Ta2WCN2 (P3m1)

Ta2WCN2 was derived from Ta2NbCN2 (P3m1; itself made from TaN by substitution) by replacing Nb by W.

Method
VASP relaxed the cell in PBEsol, with PBE PAW potentials (C, N, Ta_pv, W_sv), a 520 eV cutoff, Gaussian smearing of 0.1 eV. A copy was also relaxed with the machine-learned potential SevenNet-l3i5.

Computing times, on virtual CPUs of a shared server
Method | k-points | One run
PBEsol (VASP) | 14×14×4 | 77 s on 1 CPU
MS2 (VASP) | 14×14×4 | 6.1 min on 1 CPU
SevenNet-l3i5 | n/a | under 1 s on 1 CPU
One run is the wall time to compute the 6-atom cell from scratch, at fixed geometry with those k-points, plus any analysis of its bands, orbitals and charges, which differs between methods.

The formation energy's elemental references include diamond-cubic C. The plasma energy is the unscreened one, from the bands' slopes on the Fermi surface, which was sampled on a fine grid of its own, and not on the k-mesh. It is not the plasmon's energy, which is shifted by transitions between bands. Among metals that have been measured, Drude fits to optical data mostly come within 10% of such values for simple and noble metals. They are up to about 40% lower for transition metals and their compounds, and lower still for strongly correlated ones. The mean over directions is a root mean square, and can be far from the value in any one direction: here the values in the basal plane and along c differ by a factor of up to 1.6. Spin-orbit coupling can matter with Ta and W: in tests on metals with 5d elements, it lowered the plasma energy by 5% typically and 17% at most. The product ρλ of resistivity and mean free path follows from the Fermi surface alone, which was sampled on a fine grid of its own, and not on the k-mesh. It assumes one mean free path λ for all electrons, and gives neither ρ nor λ by itself. The smaller it is, the less resistivity a thin film's or wire's surfaces add. As a guide to real films it is rough: among metals that have been measured, fits to resistivity against thickness match it for some, and are larger for most, at times tenfold. The mean over directions is a harmonic one, and can be far from the value in any one direction: here the values in the basal plane and along c differ by a factor of up to 2.2. Spin-orbit coupling can matter with Ta and W: in tests on W and Pt, it raised ρλ by 10 to 25%.

Structure
data_Ta2WCN2
_symmetry_space_group_name_H-M 'P3m1'
_symmetry_Int_Tables_number 156
_cell_length_a 2.92
_cell_length_b 2.92
_cell_length_c 8.597
_cell_angle_alpha 90
_cell_angle_beta 90
_cell_angle_gamma 120
loop_
_atom_site_label
_atom_site_fract_x
_atom_site_fract_y
_atom_site_fract_z
C1 0 0 0.3424
N1 0 0 0.9964
N2 0 0 0.6626
W1 0.3333 0.6667 0.4991
Ta1 0.3333 0.6667 0.1678
Ta2 0.3333 0.6667 0.8317

Properties
Property | PBEsol | SevenNet-l3i5
Formation energy (eV/atom) | −0.918 | −0.587
Volume per atom (Å³) | 10.58 | 10.79
Drude plasma energy (mean over directions), in eV | 1.58 | n/a
Resistivity times mean free path, ρλ (mean over directions), in 10⁻¹⁶ Ω m² | 64.8 | n/a

It has no band gap in PBEsol, and the states at the Fermi level are mainly Ta d and W d.

Stability
At 0 K, SevenNet-l3i5 finds no imaginary vibration in a supercell of 24 atoms.